Computed properties of Au4Zn5 (I4/mmm)

Au4Zn5 was built from Cu4Zn5 (I4/mmm) by replacing Cu by Au.

How was it computed?
Structure relaxed by r2SCAN in the program VASP. Relaxed separately: PBEsol (VASP) and the machine-learned potential PET-OMat-S.

Computing times, on virtual CPUs of a shared Intel Xeon server
Method | k-points | One run
r2SCAN (VASP) | 9×9×9 | not given
r2SCAN (GPAW) | 9×9×9 | 11 min on 8 CPUs
PBEsol (VASP) | 9×9×9 | not given
MS1 (VASP) | 9×9×9 | not given
PET-OMat-S | n/a | under 1 s on 1 CPU
One run is the wall time to compute the 9-atom cell from scratch, at fixed geometry with those k-points, plus any analysis of its bands, orbitals and charges, which differs between methods.

A machine-learned potential finds that this structure, once disturbed, distorts and gains at least 12 meV per atom. The density of states is a broadened average over interpolated bands, and can be 20% or more from the value at the Fermi level itself.

Where are the atoms?
The crystal is tetragonal (I4/mmm). Its primitive cell in POSCAR format:
Au4Zn5
1.0
4.3987 4.3987 1.8152
-4.3987 -4.3987 1.8152
4.3987 -4.3987 -1.8152
Au Zn
4 5
Direct
0.3366 0.3366 0.6733
0.6634 0.6634 0.3267
0.3366 0.6634 0
0.6634 0.3366 0
0 0 0
0 0.3383 0.3383
0 0.6617 0.6617
0.3383 0 0.3383
0.6617 0 0.6617

What is known of its stability?
At 0 K, PET-OMat-S finds it unstable against strain.

What does the calculation predict?
Formation energy (eV/atom): r2SCAN gives −0.159, PBEsol gives −0.167, PET-OMat-S gives −0.169
Volume per atom (Å³): r2SCAN gives 15.61, PBEsol gives 15.28, PET-OMat-S gives 16.20
Density of states at E_F (states/eV per atom): r2SCAN gives 0.21, PBEsol gives 0.22

It has no band gap in r2SCAN.